Computed properties of Al3Ga3CrO12 (R3)

Al3Ga3CrO12 was derived from In3Ga3WO12 (R3; itself made from In6WO12 by substitution) by replacing In by Al, then replacing W by Cr.

VASP relaxed the cell in PBEsol, with PBE PAW potentials (O, Al, Cr_pv, Ga_d), a 520 eV cutoff, Gaussian smearing of 0.1 eV. That geometry also served for MS2 (GPAW). A copy was also relaxed with the machine-learned potential PET-OMat-S.

Computing times, on virtual CPUs of a shared server
Method | k-points | One run
PBEsol (VASP) | 6×6×6 | not given
MS2 (GPAW) | 6×6×6 | 14 min on 8 CPUs
PET-OMat-S | n/a | under 1 s on 1 CPU
One run is the wall time to compute the 19-atom cell from scratch, at fixed geometry with those k-points, plus any analysis of its bands, orbitals and charges, which differs between methods.

The properties listed below are for a state with no moment on Cr.

data_Al3Ga3CrO12
_symmetry_space_group_name_H-M 'R3'
_symmetry_Int_Tables_number 146
_cell_length_a 8.637
_cell_length_b 8.637
_cell_length_c 8.147
_cell_angle_alpha 90
_cell_angle_beta 90
_cell_angle_gamma 120
loop_
_atom_site_label
_atom_site_fract_x
_atom_site_fract_y
_atom_site_fract_z
O1 0.201 0.0132 0.616
O2 0.2081 0.2207 0.3919
O3 0.1818 0.0061 0.1241
O4 0.6647 0.1576 0.2105
Ga1 0.1122 0.4201 0.0228
Al1 0.0919 0.6429 0.3043
Cr1 0 0 0.9911

Property | Method and value
Band gap (eV) | PBEsol gives 0.93, MS2 gives 1.11
Formation energy (eV/atom) | PBEsol gives −2.220
Volume per atom (Å³) | PBEsol gives 9.23, PET-OMat-S gives 9.55
Bulk modulus (GPa) | PET-OMat-S gives 193
Harmonic-mean hole mass (m_e) | PBEsol gives 2.28, MS2 gives 2.24

In PBEsol the gap is indirect; the valence edge is mainly O p; the conduction edge is mainly Cr d and O p.

At 0 K, PET-OMat-S finds no imaginary vibration at the zone centre.